Computed properties of BaTiIr6Si4 (P6/mmm)

This crystal was modelled from BaZrIr6Si4 (P6/mmm; itself made from LaRu3Si2 by substitution) by replacing Zr by Ti.

Method
The geometry is from PBEsol (Quantum ESPRESSO, 45 Ry cutoff) under symmetry constraints. Single-point runs followed with SCAN (VASP). Values from the machine-learned potential MACE-MPA-0 follow a separate relaxation.

Computing times, on virtual CPUs of a shared server
Method | k-points | One run
PBEsol (Quantum ESPRESSO) | 7×7×5 | 2.2 min on 8 CPUs
SCAN (VASP) | 7×7×5 | not given
MACE-MPA-0 | n/a | under 1 s on 1 CPU
One run is the wall time to compute the 12-atom cell from scratch, at fixed geometry with those k-points, plus any analysis of its bands, orbitals and charges, which differs between methods.

A machine-learned potential finds that this structure, once disturbed, distorts and gains at least 100 meV per atom. The density of states is a broadened average over interpolated bands, and can be 20% or more from the value at the Fermi level itself. The orbitals' densities at the program's own Fermi level add up to more than the PBEsol density of states. Two such values in three are over 10% too low, and some by half.

Structure
{"space_group": "P6/mmm (No. 191)", "abc_angstrom": [5.536, 5.536, 7.323], "angles": [90, 90, 120], "sites": [["Si", "2c", 0.3333, 0.6667, 0], ["Si", "2d", 0.3333, 0.6667, 0.5], ["Ti", "1a", 0, 0, 0], ["Ba", "1b", 0, 0, 0.5], ["Ir", "6i", 0, 0.5, 0.2415]]}

Stability
At 0 K, MACE-MPA-0 finds it unstable, with imaginary vibration at the zone centre (down to 125i cm⁻¹).

Properties
Formation energy (eV/atom): PBEsol gives −0.516, MACE-MPA-0 gives −0.467
Volume per atom (Å³): PBEsol gives 16.20, MACE-MPA-0 gives 16.53
Density of states within 0.4 eV of E_F (states/eV per atom): PBEsol gives 0.60, SCAN gives 0.54

It has no band gap in PBEsol, and the states at the Fermi level are mainly Ti d and Ir d.